Relaxed structures: Mn4CuO8

Films of Mn4CuO8 with (100) faces were cut to different thicknesses. Each has the bulk's composition, and bare surfaces. Indices refer to the conventional cell of the ordered crystal (C2/m). The in-plane lattice was held at the bulk's, and all atoms relaxed.

Mn4CuO8 (C2/m), spin-polarized, relaxed in PBEsol:
{"group": "C2/m", "cell": {"a": 9.814, "b": 5.619, "c": 6.512, "beta": 129.7}, "sites": [["Cu", "2a", 0, 0, 0], ["Mn", "4h", 0, 0.2481, 0.5], ["Mn", "4i", 0.2397, 0.5, 0.4754], ["O", "4i", 0.166, 0, 0.6998], ["O", "4i", 0.1664, 0.5, 0.6855], ["O", "8j", 0.08, 0.2379, 0.2953]]}

The (100) surface of Mn4CuO8 (C2/m), 3.8 Å film, spin-polarized, relaxed in PBEsol:
13
Lattice="5.6188 0 0 0 6.5107 0 0 0 16.6223" pbc="T T F"
O 2.809 0.291 7.099
O 0 0.511 7.073
Mn 0 2.247 7.565
O 1.446 4.689 8.059
O 4.173 4.689 8.059
Mn 1.515 0.122 8.311
Mn 4.104 0.122 8.311
Cu 2.809 3.377 8.311
O 1.446 2.065 8.564
O 4.173 2.065 8.564
Mn 0 4.508 9.057
O 0 6.244 9.549
O 2.809 6.464 9.524

The (100) surface of Mn4CuO8 (C2/m), 7.6 Å film, spin-polarized, relaxed in PBEsol:
26
Lattice="5.6188 0 0 0 6.5107 0 0 0 20.3993" pbc="T T F"
Mn 0 2.032 6.899
O 0 0.067 7.058
O 2.809 6.328 7.153
O 1.484 2.024 7.902
O 4.135 2.024 7.902
Mn 1.459 0.177 8.277
Mn 4.16 0.177 8.277
Cu 2.809 3.212 8.485
O 1.473 4.793 8.933
O 4.146 4.793 8.933
O 0 0.267 9.589
O 2.809 0.377 9.588
Mn 0 4.975 10.103
Mn 2.809 5.157 10.296
O 0 3.245 10.811
O 2.809 3.354 10.81
O 1.336 5.339 11.466
O 4.282 5.339 11.466
Cu 0 0.41 11.914
Mn 1.351 3.444 12.123
Mn 4.268 3.444 12.123
O 1.325 1.597 12.498
O 4.294 1.597 12.498
O 0 3.804 13.246
O 2.809 3.554 13.341
Mn 2.809 1.589 13.501

The (100) surface of Mn4CuO8 (C2/m), 11.3 Å film, spin-polarized, relaxed in PBEsol:
39
Lattice="5.6188 0 0 0 6.5107 0 0 0 24.1762" pbc="T T F"
Mn 0 2.052 6.9
O 0 0.081 7.065
O 2.809 6.352 7.158
O 1.482 2.044 7.91
O 4.137 2.044 7.91
Mn 1.457 0.197 8.28
Mn 4.162 0.197 8.28
Cu 2.809 3.253 8.434
O 1.476 4.804 8.926
O 4.143 4.804 8.926
O 0 0.271 9.595
O 2.809 0.389 9.599
Mn 0 4.991 10.101
Mn 2.809 5.178 10.276
O 0 3.246 10.838
O 2.809 3.338 10.833
O 1.337 5.332 11.483
O 4.282 5.332 11.483
Cu 0 0.244 12.088
Mn 1.391 3.499 12.088
Mn 4.228 3.499 12.088
O 1.337 1.666 12.693
O 4.282 1.666 12.693
O 2.809 3.661 13.343
O 0 3.752 13.338
Mn 2.809 1.821 13.901
Mn 0 2.008 14.076
O 2.809 0.099 14.577
O 0 0.217 14.581
O 1.476 2.194 15.25
O 4.143 2.194 15.25
Cu 2.809 3.745 15.743
Mn 1.457 0.291 15.896
Mn 4.162 0.291 15.896
O 1.482 4.955 16.266
O 4.137 4.955 16.266
O 2.809 0.646 17.019
O 0 0.407 17.111
Mn 0 4.947 17.277
